Relaxed structures: AuSn4

The amount of Pt in AuSn4 was varied, by putting it in place of one Au atom in cells of 30 and 20 atoms. In each cell the atoms and the lattice relaxed.

Pt substituting for Au in AuSn4 (Ccce), 16.7% Pt, relaxed in PBEsol (VASP):
{"group": "C2", "cell": {"a": 14.357, "b": 11.876, "c": 9.106, "beta": 107.6}, "sites": [["Au", "2b", 0, 0.9921, 0.5], ["Au", "4c", 0.1666, 0.493, 0.3337], ["Au", "4c", 0.1674, 0.491, 0.8341], ["Pt", "2a", 0, 0.9919, 0], ["Sn", "4c", 0.0001, 0.3596, 0.8323], ["Sn", "4c", 0.0002, 0.6262, 0.6684], ["Sn", "4c", 0.0549, 0.1194, 0.2716], ["Sn", "4c", 0.0562, 0.8643, 0.7841], ["Sn", "4c", 0.1113, 0.361, 0.5556], ["Sn", "4c", 0.1117, 0.6237, 0.0549], ["Sn", "4c", 0.1626, 0.1197, 0.9976], ["Sn", "4c", 0.1627, 0.8633, 0.1624], ["Sn", "4c", 0.1661, 0.861, 0.4986], ["Sn", "4c", 0.1665, 0.1236, 0.6664], ["Sn", "4c", 0.2209, 0.3575, 0.1114], ["Sn", "4c", 0.2224, 0.624, 0.6132]]}

Pt substituting for Au in AuSn4 (Ccce), 25% Pt, relaxed in PBEsol (VASP):
{"group": "I222", "cell": {"a": 6.551, "b": 11.583, "c": 12.929}, "sites": [["Au", "2c", 0, 0, 0.5], ["Au", "4j", 0, 0.5, 0.2528], ["Pt", "2a", 0, 0, 0], ["Sn", "8k", 0.1537, 0.127, 0.8347], ["Sn", "8k", 0.1619, 0.3705, 0.0832], ["Sn", "8k", 0.1668, 0.1319, 0.333], ["Sn", "8k", 0.1698, 0.3731, 0.5793]]}
